Relaxed structures: MgHgZn2Se4

Biaxial strain was applied to MgHgZn2Se4 in the (001) plane. Positive strain is tensile. The atoms and the rest of the lattice relaxed, so that the only stress is the imposed one.

MgHgZn2Se4 (P-4m2), relaxed in PBEsol+D3(BJ) (GPAW):
{"group": "P-4m2", "cell": {"a": 4.069, "c": 11.65}, "sites": [["Hg", "1a", 0, 0, 0], ["Mg", "1d", 0, 0, 0.5], ["Se", "2g", 0, 0.5, 0.1415], ["Se", "2g", 0, 0.5, 0.6294], ["Zn", "2f", 0.5, 0.5, 0.2553]]}

MgHgZn2Se4 (P-4m2), relaxed in r2SCAN+SOC (our DFT code):
{"group": "P-4m2", "cell": {"a": 4.129, "c": 11.797}, "sites": [["Hg", "1a", 0, 0, 0], ["Mg", "1d", 0, 0, 0.5], ["Se", "2g", 0, 0.5, 0.1407], ["Se", "2g", 0, 0.5, 0.6288], ["Zn", "2f", 0.5, 0.5, 0.2551]]}

MgHgZn2Se4 (P-4m2), relaxed in WC (SIESTA):
{"group": "P-4m2", "cell": {"a": 4.135, "c": 11.624}, "sites": [["Hg", "1a", 0, 0, 0], ["Mg", "1d", 0, 0, 0.5], ["Se", "2g", 0, 0.5, 0.1405], ["Se", "2g", 0, 0.5, 0.6307], ["Zn", "2f", 0.5, 0.5, 0.2557]]}

MgHgZn2Se4 (P-4m2), -1.5% biaxial strain in the (001) plane, relaxed in HSE06 (our DFT code):
{"group": "P-4m2", "cell": {"a": 4.088, "c": 12.041}, "sites": [["Hg", "1a", 0, 0, 0], ["Mg", "1d", 0, 0, 0.5], ["Se", "2g", 0, 0.5, 0.1397], ["Se", "2g", 0, 0.5, 0.6281], ["Zn", "2f", 0.5, 0.5, 0.2551]]}

MgHgZn2Se4 (P-4m2), -1.5% biaxial strain in the (001) plane, relaxed in PBEsol (our DFT code):
{"group": "P-4m2", "cell": {"a": 4.049, "c": 11.974}, "sites": [["Hg", "1a", 0, 0, 0], ["Mg", "1d", 0, 0, 0.5], ["Se", "2g", 0, 0.5, 0.1404], ["Se", "2g", 0, 0.5, 0.63], ["Zn", "2f", 0.5, 0.5, 0.2545]]}

MgHgZn2Se4 (P-4m2), -1.5% biaxial strain in the (001) plane, relaxed in r2SCAN (our DFT code):
{"group": "P-4m2", "cell": {"a": 4.068, "c": 12.045}, "sites": [["Hg", "1a", 0, 0, 0], ["Mg", "1d", 0, 0, 0.5], ["Se", "2g", 0, 0.5, 0.1414], ["Se", "2g", 0, 0.5, 0.6284], ["Zn", "2f", 0.5, 0.5, 0.2556]]}

MgHgZn2Se4 (P-4m2), -1.5% biaxial strain in the (001) plane, relaxed in PBEsol+D3(BJ) (GPAW):
{"group": "P-4m2", "cell": {"a": 4.007, "c": 11.887}, "sites": [["Hg", "1a", 0, 0, 0], ["Mg", "1d", 0, 0, 0.5], ["Se", "2g", 0, 0.5, 0.1413], ["Se", "2g", 0, 0.5, 0.6294], ["Zn", "2f", 0.5, 0.5, 0.2552]]}

MgHgZn2Se4 (P-4m2), -1.5% biaxial strain in the (001) plane, relaxed in r2SCAN+SOC (our DFT code):
{"group": "P-4m2", "cell": {"a": 4.067, "c": 12.021}, "sites": [["Hg", "1a", 0, 0, 0], ["Mg", "1d", 0, 0, 0.5], ["Se", "2g", 0, 0.5, 0.1406], ["Se", "2g", 0, 0.5, 0.6288], ["Zn", "2f", 0.5, 0.5, 0.255]]}

MgHgZn2Se4 (P-4m2), -1.5% biaxial strain in the (001) plane, relaxed in WC (SIESTA):
{"group": "P-4m2", "cell": {"a": 4.073, "c": 11.88}, "sites": [["Hg", "1a", 0, 0, 0], ["Mg", "1d", 0, 0, 0.5], ["Se", "2g", 0, 0.5, 0.1402], ["Se", "2g", 0, 0.5, 0.6305], ["Zn", "2f", 0.5, 0.5, 0.2554]]}

MgHgZn2Se4 (P-4m2), -3% biaxial strain in the (001) plane, relaxed in HSE06 (our DFT code):
{"group": "P-4m2", "cell": {"a": 4.026, "c": 12.255}, "sites": [["Hg", "1a", 0, 0, 0], ["Mg", "1d", 0, 0, 0.5], ["Se", "2g", 0, 0.5, 0.1396], ["Se", "2g", 0, 0.5, 0.6281], ["Zn", "2f", 0.5, 0.5, 0.2551]]}

MgHgZn2Se4 (P-4m2), -3% biaxial strain in the (001) plane, relaxed in PBEsol (our DFT code):
{"group": "P-4m2", "cell": {"a": 3.987, "c": 12.194}, "sites": [["Hg", "1a", 0, 0, 0], ["Mg", "1d", 0, 0, 0.5], ["Se", "2g", 0, 0.5, 0.1403], ["Se", "2g", 0, 0.5, 0.6299], ["Zn", "2f", 0.5, 0.5, 0.2545]]}

MgHgZn2Se4 (P-4m2), -3% biaxial strain in the (001) plane, relaxed in r2SCAN (our DFT code):
{"group": "P-4m2", "cell": {"a": 4.006, "c": 12.262}, "sites": [["Hg", "1a", 0, 0, 0], ["Mg", "1d", 0, 0, 0.5], ["Se", "2g", 0, 0.5, 0.1413], ["Se", "2g", 0, 0.5, 0.6284], ["Zn", "2f", 0.5, 0.5, 0.2556]]}

MgHgZn2Se4 (P-4m2), -3% biaxial strain in the (001) plane, relaxed in PBEsol+D3(BJ) (GPAW):
{"group": "P-4m2", "cell": {"a": 3.946, "c": 12.115}, "sites": [["Hg", "1a", 0, 0, 0], ["Mg", "1d", 0, 0, 0.5], ["Se", "2g", 0, 0.5, 0.1412], ["Se", "2g", 0, 0.5, 0.6294], ["Zn", "2f", 0.5, 0.5, 0.2552]]}

MgHgZn2Se4 (P-4m2), -3% biaxial strain in the (001) plane, relaxed in r2SCAN+SOC (our DFT code):
{"group": "P-4m2", "cell": {"a": 4.005, "c": 12.238}, "sites": [["Hg", "1a", 0, 0, 0], ["Mg", "1d", 0, 0, 0.5], ["Se", "2g", 0, 0.5, 0.1405], ["Se", "2g", 0, 0.5, 0.6287], ["Zn", "2f", 0.5, 0.5, 0.255]]}

MgHgZn2Se4 (P-4m2), -3% biaxial strain in the (001) plane, relaxed in WC (SIESTA):
{"group": "P-4m2", "cell": {"a": 4.011, "c": 12.122}, "sites": [["Hg", "1a", 0, 0, 0], ["Mg", "1d", 0, 0, 0.5], ["Se", "2g", 0, 0.5, 0.1399], ["Se", "2g", 0, 0.5, 0.6303], ["Zn", "2f", 0.5, 0.5, 0.2552]]}

MgHgZn2Se4 (P-4m2), -4.5% biaxial strain in the (001) plane, relaxed in HSE06 (our DFT code):
{"group": "P-4m2", "cell": {"a": 3.963, "c": 12.464}, "sites": [["Hg", "1a", 0, 0, 0], ["Mg", "1d", 0, 0, 0.5], ["Se", "2g", 0, 0.5, 0.1396], ["Se", "2g", 0, 0.5, 0.6281], ["Zn", "2f", 0.5, 0.5, 0.2551]]}

MgHgZn2Se4 (P-4m2), -4.5% biaxial strain in the (001) plane, relaxed in PBEsol (our DFT code):
{"group": "P-4m2", "cell": {"a": 3.925, "c": 12.409}, "sites": [["Hg", "1a", 0, 0, 0], ["Mg", "1d", 0, 0, 0.5], ["Se", "2g", 0, 0.5, 0.1403], ["Se", "2g", 0, 0.5, 0.6298], ["Zn", "2f", 0.5, 0.5, 0.2545]]}

MgHgZn2Se4 (P-4m2), -4.5% biaxial strain in the (001) plane, relaxed in r2SCAN (our DFT code):
{"group": "P-4m2", "cell": {"a": 3.944, "c": 12.472}, "sites": [["Hg", "1a", 0, 0, 0], ["Mg", "1d", 0, 0, 0.5], ["Se", "2g", 0, 0.5, 0.1413], ["Se", "2g", 0, 0.5, 0.6283], ["Zn", "2f", 0.5, 0.5, 0.2556]]}

MgHgZn2Se4 (P-4m2), -4.5% biaxial strain in the (001) plane, relaxed in PBEsol+D3(BJ) (GPAW):
{"group": "P-4m2", "cell": {"a": 3.885, "c": 12.335}, "sites": [["Hg", "1a", 0, 0, 0], ["Mg", "1d", 0, 0, 0.5], ["Se", "2g", 0, 0.5, 0.1411], ["Se", "2g", 0, 0.5, 0.6293], ["Zn", "2f", 0.5, 0.5, 0.2551]]}

MgHgZn2Se4 (P-4m2), -4.5% biaxial strain in the (001) plane, relaxed in r2SCAN+SOC (our DFT code):
{"group": "P-4m2", "cell": {"a": 3.943, "c": 12.449}, "sites": [["Hg", "1a", 0, 0, 0], ["Mg", "1d", 0, 0, 0.5], ["Se", "2g", 0, 0.5, 0.1404], ["Se", "2g", 0, 0.5, 0.6286], ["Zn", "2f", 0.5, 0.5, 0.2551]]}

MgHgZn2Se4 (P-4m2), -4.5% biaxial strain in the (001) plane, relaxed in WC (SIESTA):
{"group": "P-4m2", "cell": {"a": 3.949, "c": 12.358}, "sites": [["Hg", "1a", 0, 0, 0], ["Mg", "1d", 0, 0, 0.5], ["Se", "2g", 0, 0.5, 0.1398], ["Se", "2g", 0, 0.5, 0.6301], ["Zn", "2f", 0.5, 0.5, 0.2552]]}

MgHgZn2Se4 (P-4m2), -4.5% biaxial strain in the (001) plane, other dimensions held, relaxed in HSE06 (our DFT code):
{"group": "P-4m2", "cell": {"a": 3.963, "c": 11.821}, "sites": [["Hg", "1a", 0, 0, 0], ["Mg", "1d", 0, 0, 0.5], ["Se", "2g", 0, 0.5, 0.1406], ["Se", "2g", 0, 0.5, 0.6275], ["Zn", "2f", 0.5, 0.5, 0.2558]]}

MgHgZn2Se4 (P-4m2), -4.5% biaxial strain in the (001) plane, other dimensions held, relaxed in PBEsol (our DFT code):
{"group": "P-4m2", "cell": {"a": 3.925, "c": 11.747}, "sites": [["Hg", "1a", 0, 0, 0], ["Mg", "1d", 0, 0, 0.5], ["Se", "2g", 0, 0.5, 0.1413], ["Se", "2g", 0, 0.5, 0.6291], ["Zn", "2f", 0.5, 0.5, 0.2554]]}

MgHgZn2Se4 (P-4m2), -4.5% biaxial strain in the (001) plane, other dimensions held, relaxed in r2SCAN (our DFT code):
{"group": "P-4m2", "cell": {"a": 3.944, "c": 11.821}, "sites": [["Hg", "1a", 0, 0, 0], ["Mg", "1d", 0, 0, 0.5], ["Se", "2g", 0, 0.5, 0.1421], ["Se", "2g", 0, 0.5, 0.6278], ["Zn", "2f", 0.5, 0.5, 0.2562]]}

MgHgZn2Se4 (P-4m2), -4.5% biaxial strain in the (001) plane, other dimensions held, relaxed in PBEsol+D3(BJ) (GPAW):
{"group": "P-4m2", "cell": {"a": 3.885, "c": 11.649}, "sites": [["Hg", "1a", 0, 0, 0], ["Mg", "1d", 0, 0, 0.5], ["Se", "2g", 0, 0.5, 0.1422], ["Se", "2g", 0, 0.5, 0.6285], ["Zn", "2f", 0.5, 0.5, 0.2561]]}

MgHgZn2Se4 (P-4m2), -4.5% biaxial strain in the (001) plane, other dimensions held, relaxed in r2SCAN+SOC (our DFT code):
{"group": "P-4m2", "cell": {"a": 3.943, "c": 11.797}, "sites": [["Hg", "1a", 0, 0, 0], ["Mg", "1d", 0, 0, 0.5], ["Se", "2g", 0, 0.5, 0.1413], ["Se", "2g", 0, 0.5, 0.6281], ["Zn", "2f", 0.5, 0.5, 0.2557]]}

MgHgZn2Se4 (P-4m2), -4.5% biaxial strain in the (001) plane, other dimensions held, relaxed in WC (SIESTA):
{"group": "P-4m2", "cell": {"a": 3.949, "c": 11.625}, "sites": [["Hg", "1a", 0, 0, 0], ["Mg", "1d", 0, 0, 0.5], ["Se", "2g", 0, 0.5, 0.1416], ["Se", "2g", 0, 0.5, 0.6289], ["Zn", "2f", 0.5, 0.5, 0.2567]]}
